Relaxed structures: Ru3ZnSiGe

In Ru3ZnSiGe, every Zn atom was replaced by Cd, In or Hg. Each began in the structure of Ru3ZnSiGe, and the atoms and the lattice relaxed within its symmetry.

Ru3ZnSiGe (I4/mmm), relaxed in PBEsol (our DFT code):
{"group": "I4/mmm", "cell": {"a": 4.176, "c": 17.903}, "sites": [["Ge", "4e", 0, 0, 0.3344], ["Ru", "4d", 0, 0.5, 0.25], ["Ru", "8g", 0, 0.5, 0.0898], ["Si", "4e", 0, 0, 0.1631], ["Zn", "2a", 0, 0, 0], ["Zn", "2b", 0, 0, 0.5]]}

Ru3ZnSiGe (I4/mmm), relaxed in BEEF-vdW (VASP):
{"group": "I4/mmm", "cell": {"a": 4.231, "c": 18.23}, "sites": [["Ge", "4e", 0, 0, 0.3338], ["Ru", "4d", 0, 0.5, 0.25], ["Ru", "8g", 0, 0.5, 0.091], ["Si", "4e", 0, 0, 0.1634], ["Zn", "2a", 0, 0, 0], ["Zn", "2b", 0, 0, 0.5]]}

Ru3CdSiGe (I4/mmm), relaxed in BEEF-vdW (VASP):
{"group": "I4/mmm", "cell": {"a": 4.253, "c": 19.474}, "sites": [["Cd", "2a", 0, 0, 0], ["Cd", "2b", 0, 0, 0.5], ["Ge", "4e", 0, 0, 0.3284], ["Ru", "4d", 0, 0.5, 0.25], ["Ru", "8g", 0, 0.5, 0.103], ["Si", "4e", 0, 0, 0.169]]}

Ru3CdSiGe (I4/mmm), relaxed in r2SCAN (our DFT code):
{"group": "I4/mmm", "cell": {"a": 4.207, "c": 19.149}, "sites": [["Cd", "2a", 0, 0, 0], ["Cd", "2b", 0, 0, 0.5], ["Ge", "4e", 0, 0, 0.3292], ["Ru", "4d", 0, 0.5, 0.25], ["Ru", "8g", 0, 0.5, 0.1019], ["Si", "4e", 0, 0, 0.1686]]}

Ru3InSiGe (I4/mmm), relaxed in BEEF-vdW (VASP):
{"group": "I4/mmm", "cell": {"a": 4.269, "c": 19.26}, "sites": [["Ge", "4e", 0, 0, 0.3287], ["In", "2a", 0, 0, 0], ["In", "2b", 0, 0, 0.5], ["Ru", "4d", 0, 0.5, 0.25], ["Ru", "8g", 0, 0.5, 0.1], ["Si", "4e", 0, 0, 0.169]]}

Ru3InSiGe (I4/mmm), relaxed in r2SCAN (our DFT code):
{"group": "I4/mmm", "cell": {"a": 4.232, "c": 18.933}, "sites": [["Ge", "4e", 0, 0, 0.3294], ["In", "2a", 0, 0, 0], ["In", "2b", 0, 0, 0.5], ["Ru", "4d", 0, 0.5, 0.25], ["Ru", "8g", 0, 0.5, 0.0989], ["Si", "4e", 0, 0, 0.1687]]}

Ru3HgSiGe (I4/mmm), relaxed in BEEF-vdW (VASP):
{"group": "I4/mmm", "cell": {"a": 4.246, "c": 19.787}, "sites": [["Ge", "4e", 0, 0, 0.3271], ["Hg", "2a", 0, 0, 0], ["Hg", "2b", 0, 0, 0.5], ["Ru", "4d", 0, 0.5, 0.25], ["Ru", "8g", 0, 0.5, 0.1051], ["Si", "4e", 0, 0, 0.1706]]}

Ru3HgSiGe (I4/mmm), relaxed in r2SCAN (our DFT code):
{"group": "I4/mmm", "cell": {"a": 4.196, "c": 19.474}, "sites": [["Ge", "4e", 0, 0, 0.3278], ["Hg", "2a", 0, 0, 0], ["Hg", "2b", 0, 0, 0.5], ["Ru", "4d", 0, 0.5, 0.25], ["Ru", "8g", 0, 0.5, 0.104], ["Si", "4e", 0, 0, 0.1703]]}

Ru3HgSiGe (I4/mmm), relaxed in HSE06 (our DFT code):
{"group": "I4/mmm", "cell": {"a": 4.181, "c": 19.331}, "sites": [["Ge", "4e", 0, 0, 0.328], ["Hg", "2a", 0, 0, 0], ["Hg", "2b", 0, 0, 0.5], ["Ru", "4d", 0, 0.5, 0.25], ["Ru", "8g", 0, 0.5, 0.1037], ["Si", "4e", 0, 0, 0.1696]]}

Ru3CdSiGe (I4/mmm), held on the lattice of Ru3ZnSiGe, relaxed in PBEsol (our DFT code):
{"group": "I4/mmm", "cell": {"a": 4.176, "c": 17.903}, "sites": [["Cd", "2a", 0, 0, 0], ["Cd", "2b", 0, 0, 0.5], ["Ge", "4e", 0, 0, 0.3311], ["Ru", "4d", 0, 0.5, 0.25], ["Ru", "8g", 0, 0.5, 0.0974], ["Si", "4e", 0, 0, 0.1671]]}

Ru3CdSiGe (I4/mmm), held on the lattice of Ru3ZnSiGe, relaxed in BEEF-vdW (VASP):
{"group": "I4/mmm", "cell": {"a": 4.231, "c": 18.231}, "sites": [["Cd", "2a", 0, 0, 0], ["Cd", "2b", 0, 0, 0.5], ["Ge", "4e", 0, 0, 0.3305], ["Ru", "4d", 0, 0.5, 0.25], ["Ru", "8g", 0, 0.5, 0.0987], ["Si", "4e", 0, 0, 0.1675]]}

Ru3CdSiGe (I4/mmm), held on the lattice of Ru3ZnSiGe, relaxed in r2SCAN (our DFT code):
{"group": "I4/mmm", "cell": {"a": 4.185, "c": 17.972}, "sites": [["Cd", "2a", 0, 0, 0], ["Cd", "2b", 0, 0, 0.5], ["Ge", "4e", 0, 0, 0.331], ["Ru", "4d", 0, 0.5, 0.25], ["Ru", "8g", 0, 0.5, 0.0978], ["Si", "4e", 0, 0, 0.1673]]}
